Computed properties of BaLaLuO2 (Pmmn)

This crystal was built from BaLa2O2 (I4/mmm) by making a 2 + 2 superlattice of La and Lu (100) planes (on the ordered crystal's own axes).

Method
r2SCAN: meta-GGA DFT (VASP), gave the structure
PBEsol: plane-wave DFT (VASP), relaxed for itself
SevenNet-0: machine-learned potential, relaxed for itself
SOGGA: plane-wave DFT (VASP), relaxed for itself

Computing times, on virtual CPUs of a shared Intel Xeon server
Method | k-points | One run
r2SCAN (VASP) | 8×4×2 | 28 min on 16 CPUs
PBEsol (VASP) | 8×4×2 | 13 min on 16 CPUs
SOGGA (VASP) | 8×4×2 | 12 min on 16 CPUs
SevenNet-0 | n/a | under 1 s on 1 CPU
One run is the wall time to compute the 20-atom cell from scratch, at fixed geometry with those k-points, plus any analysis of its bands, orbitals and charges, which differs between methods.

SOGGA is a GGA for solids, which keeps the gradient expansion to second order. The density of states is a broadened average over interpolated bands, and can be 20% or more from the value at the Fermi level itself.

Structure
The crystal is orthorhombic (Pmmn). Its primitive cell in extended XYZ format, in Å:
20
Lattice="0 4.0497 0 0 0 8.0955 18.8276 0 0" pbc="T T T"
O 4.746 2.025 0.053
O 4.674 2.025 3.986
O 14.16 0 1.97
O 14.087 0 6.133
O 14.082 2.025 0.053
O 14.154 2.025 3.986
O 4.668 0 1.97
O 4.74 0 6.133
Ba 0 0 0.128
Ba 0 0 3.923
Ba 9.414 2.025 1.896
Ba 9.414 2.025 6.196
Lu 13.141 0 0.024
Lu 3.727 2.025 2
Lu 5.686 0 0.024
Lu 15.1 2.025 2
La 12.947 0 4.025
La 3.533 2.025 6.095
La 5.88 0 4.025
La 15.294 2.025 6.095

Properties
Property | Method and value
Formation energy (eV/atom) | r2SCAN gives −2.449, PBEsol gives −2.266, SevenNet-0 gives −2.325, SOGGA gives −2.216
Volume per atom (Å³) | r2SCAN gives 30.86, PBEsol gives 29.04, SevenNet-0 gives 28.14, SOGGA gives 29.11
Density of states within 0.4 eV of E_F (states/eV per atom) | r2SCAN gives 0.72, PBEsol gives 0.84, SOGGA gives 0.83

It has no band gap in r2SCAN.

Stability
At 0 K, SevenNet-0 finds a vibration that is very soft or unstable.